Triclinic PCl2 from first principles

PCl2 was built from PI2 (P-1) by replacing I by Cl.

How was it computed?
Structure relaxed by r2SCAN+D3(BJ) in the program VASP. Also run on that structure: G0W0@PBE (VASP). Relaxed separately: rev-vdW-DF2 (Quantum ESPRESSO).

Computing times, on virtual CPUs of a shared AMD EPYC server
Method | k-points | One run
r2SCAN+D3(BJ) (VASP) | 6×4×4 | not given
r2SCAN+D3(BJ) (GPAW) | 6×4×4 | 4.1 min on 2 CPUs
rev-vdW-DF2 (Quantum ESPRESSO) | 6×4×4 | not given
GLLB-SC (GPAW) | 6×4×4 | 1.7 min on 2 CPUs
PBE0 (Quantum ESPRESSO) | 4×2×2 | not given
G0W0@PBE (VASP) | 3×2×2 | not given
One run is the wall time to compute the 6-atom cell from scratch, at fixed geometry with those k-points, plus any analysis of its bands, orbitals and charges, which differs between methods.

The G0W0@PBE k-mesh misses a band edge, which was reached by a step of 0.43 eV along the r2SCAN+D3(BJ) bands. The formation energy's elemental references include orthorhombic P.

What does the calculation predict?
Property | r2SCAN+D3(BJ) | G0W0@PBE | rev-vdW-DF2
Band gap (eV) | 2.61 | 4.51 | 2.14
Formation energy (eV/atom) | −0.714 | n/a | −0.696
Volume per atom (Å³) | 27.05 | n/a | 26.96
Harmonic-mean electron mass (m_e) | 1.234 | n/a | 1.236

In r2SCAN+D3(BJ) the gap is indirect; the valence edge is mainly Cl p and P p; the conduction edge is mainly P p and Cl p. Local-orbital vdW-DF-C09 in the program SIESTA disagrees on the volume per atom, giving 24.32 Å³. The machine-learned potential PET-OMAD-S+D3(BJ) disagrees on the volume per atom, giving 24.47 Å³.

What is known of its stability?
At 0 K, local-orbital vdW-DF-C09 in the program SIESTA finds no imaginary vibration at the zone centre.

Where are the atoms?
data_PCl2
_symmetry_space_group_name_H-M 'P-1'
_symmetry_Int_Tables_number 2
_cell_length_a 4.373
_cell_length_b 6.285
_cell_length_c 6.465
_cell_angle_alpha 83.44
_cell_angle_beta 76.66
_cell_angle_gamma 69.96
loop_
_atom_site_label
_atom_site_fract_x
_atom_site_fract_y
_atom_site_fract_z
P1 0.3932 0.0418 0.8517
Cl1 0.4974 0.662 0.2216
Cl2 0.2069 0.1887 0.3297